Relaxed structures: Sn3HfO8

In Sn3HfO8, a fraction x of the Sn atoms was replaced by Si. Every composition used one cell of 12 atoms with 3 of these sites, and the atoms and the lattice relaxed.

Si3HfO8 (Pmmm), relaxed in PBEsol (GPAW):
{"group": "Pmmm", "cell": {"a": 2.82, "b": 6.24, "c": 6.292}, "sites": [["Hf", "1d", 0.5, 0, 0.5], ["O", "2m", 0, 0.3096, 0], ["O", "2n", 0, 0.224, 0.5], ["O", "2s", 0.5, 0, 0.1758], ["O", "2t", 0.5, 0.5, 0.306], ["Si", "1a", 0, 0, 0], ["Si", "1f", 0.5, 0.5, 0], ["Si", "1g", 0, 0.5, 0.5]]}
